Relaxed structures: Ge

Films of Ge with (110) faces were cut to different thicknesses. Hydrogen caps every broken bond. The in-plane lattice was held at the bulk's, and all atoms relaxed.

The (110) surface of Ge (Fd-3m), 12.1 Å film, hydrogen-capped, relaxed in PBEsol (GPAW):
16
Lattice="4.021 0 0 0 5.6866 0 0 0 25.6024" pbc="T T F"
H 2.011 1.959 6.54
H 0 5.149 6.54
Ge 2.011 2.862 7.821
Ge 0 4.246 7.821
Ge 0 0.002 9.796
Ge 2.011 1.42 9.796
Ge 2.011 2.843 11.798
Ge 0 4.265 11.798
Ge 0 0 13.804
Ge 2.011 1.422 13.804
Ge 2.011 2.845 15.806
Ge 0 4.263 15.806
Ge 0 0.019 17.782
Ge 2.011 1.403 17.782
H 2.011 2.306 19.062
H 0 4.802 19.062

The (110) surface of Ge (Fd-3m), 16.1 Å film, hydrogen-capped, relaxed in PBEsol (GPAW):
20
Lattice="4.021 0 0 0 5.6866 0 0 0 29.6243" pbc="T T F"
H 2.011 1.958 6.541
H 0 5.15 6.541
Ge 2.011 2.862 7.821
Ge 0 4.246 7.821
Ge 0 0.002 9.797
Ge 2.011 1.42 9.797
Ge 2.011 2.843 11.8
Ge 0 4.265 11.8
Ge 0 0 13.808
Ge 2.011 1.422 13.808
Ge 2.011 2.843 15.816
Ge 0 4.265 15.816
Ge 0 0 17.824
Ge 2.011 1.422 17.824
Ge 2.011 2.845 19.827
Ge 0 4.263 19.827
Ge 0 0.019 21.803
Ge 2.011 1.403 21.803
H 2.011 2.307 23.083
H 0 4.802 23.083
